Relaxed structures: GeTe

In strained GeTe, one Ge atom in 16 was replaced by C or In. All runs used one cell of 32 atoms, in which the atoms and the lattice normal to the strained plane relaxed.

GeTe (Cm), under -1.5% of biaxial strain in the (11-20) plane, relaxed in PBEsol (GPAW):
{"group": "Cm", "cell": {"a": 7.102, "b": 4.179, "c": 4.178, "beta": 124.52}, "sites": [["Ge", "2a", 0.001, 0, 0.0013], ["Te", "2a", 0.02, 0.5, 0.5617]]}

C substituting for Ge in GeTe (Cm), under -1.5% of biaxial strain in the (11-20) plane, 1 in 16, relaxed in PBEsol (GPAW):
32
Lattice="-5.6414 -8.3488 0 5.8539 -0.004 -8.2737 5.8539 -0.004 8.2737" pbc="T T T"
Te 5.846 -1.767 -6.459
Ge 2.997 -6.294 -6.227
Ge 0.213 -8.315 -4.226
Ge 0.109 -4.194 -4.15
Te 2.932 -3.992 -4.188
Te 3.003 -8.175 -4.146
Ge 3.044 -6.221 -2.08
Te -0.009 -6.128 -2.073
Te 5.856 -6.067 -2.057
Ge 3.017 -2.102 -2.112
Te 5.81 -1.904 -2.114
Ge 8.865 -2.032 -2
Te -3.114 -8.276 0
Te 3.011 -8.136 0
Ge 0.086 -4.232 0
Ge 5.934 -4.126 0
Te 2.911 -4.011 0
Te 8.762 -3.996 0
C 0.322 -0.444 0
Ge 5.878 -0.01 0
Ge 8.865 -2.032 2
Ge 3.044 -6.221 2.08
Te -0.009 -6.128 2.073
Te 5.856 -6.067 2.057
Ge 3.017 -2.102 2.112
Te 5.81 -1.904 2.114
Te 3.003 -8.175 4.146
Ge 0.213 -8.315 4.226
Ge 0.109 -4.194 4.15
Te 2.932 -3.992 4.188
Ge 2.997 -6.294 6.227
Te 5.846 -1.767 6.459

In substituting for Ge in GeTe (Cm), under -1.5% of biaxial strain in the (11-20) plane, 1 in 16, relaxed in PBEsol (GPAW):
32
Lattice="-5.6414 -8.3488 0 5.8539 -0.004 -8.3881 5.8539 -0.004 8.3881" pbc="T T T"
Ge 3.091 -6.254 -6.289
Ge 2.97 -2.092 -6.276
Te 5.784 -1.986 -6.214
Te 3.022 -8.184 -4.192
Ge 5.938 -4.153 -4.201
Te 2.905 -4.015 -4.185
Ge 5.838 -0.007 -4.186
Ge 3.083 -6.258 -2.098
Te 0.047 -6.083 -2.103
Te 5.896 -6.083 -2.112
Ge 2.967 -2.083 -2.095
Te 5.786 -1.923 -2.087
Ge 0.186 -8.335 0
In 6.036 -8.322 0
Te -2.74 -8.171 0
Te 3.011 -8.19 0
Ge 0.091 -4.167 0
Ge 5.946 -4.172 0
Te 2.913 -4.01 0
Te 8.767 -4.012 0
Ge 3.083 -6.258 2.098
Te 0.047 -6.083 2.103
Te 5.896 -6.083 2.112
Ge 2.967 -2.083 2.095
Te 5.786 -1.923 2.087
Te 3.022 -8.184 4.192
Ge 5.938 -4.153 4.201
Te 2.905 -4.015 4.185
Ge 5.838 -0.007 4.186
Te 5.784 -1.986 6.214
Ge 3.091 -6.254 6.289
Ge 2.97 -2.092 6.276
